Computed properties of TaNbMn2Cr2 (Imm2)

TaNbMn2Cr2 was modelled from TaCr2 (Fd-3m) by replacing 50% of the Ta by Nb in an ordered pattern, then making a 1 + 1 superlattice of Cr and V (001) planes, then replacing V by Mn.

Structure relaxed by r2SCAN in the program VASP. Relaxed separately: PBEsol (VASP) and the machine-learned potential PET-OMat-S.

Computing times, on virtual CPUs of a shared AMD EPYC server
Method | k-points | One run
r2SCAN (VASP) | 10×10×10 | not given
r2SCAN (GPAW) | 10×10×10 | 19 min on 8 CPUs
PBEsol (VASP) | 10×10×10 | not given
v2-sregTM (VASP) | 10×10×10 | not given
PET-OMat-S | n/a | under 1 s on 1 CPU
One run is the wall time to compute the 6-atom cell from scratch, at fixed geometry with those k-points, plus any analysis of its bands, orbitals and charges, which differs between methods.

r2SCAN tends to overstate a metal's moments. The formation energy's elemental references include antiferromagnetic fcc Mn. The density of states is a broadened average over interpolated bands, and can be 20% or more from the value at the Fermi level itself. Bulk TaNbMn2Cr2 was computed with parallel spins. At its relaxed geometry under PBEsol, one antiparallel start ends within 15 meV per magnetic atom, so the true order is left open. That test may not hold for r2SCAN, which finds much larger moments.

Formation energy (eV/atom): PBEsol gives −0.146, PET-OMat-S gives −0.149
Spin moment per atom (μB): PBEsol gives 0.25
Volume per atom (Å³): PBEsol gives 13.10, PET-OMat-S gives 13.56
Bulk modulus (GPa): PET-OMat-S gives 211
Density of states at E_F (states/eV per atom): PBEsol gives 1.38

At 0 K, PET-OMat-S finds no imaginary vibration in a supercell of 48 atoms. In r2SCAN it is unstable against its elements.

{"space_group": "Imm2 (No. 44)", "abc_angstrom": [4.781, 4.991, 6.901], "angles": [90, 90, 90], "sites": [["Mn", "4d", 0, 0.2503, 0.8746], ["Cr", "4c", 0.2502, 0, 0.1249], ["Nb", "2b", 0, 0.5, 0.2536], ["Ta", "2a", 0, 0, 0.4975]]}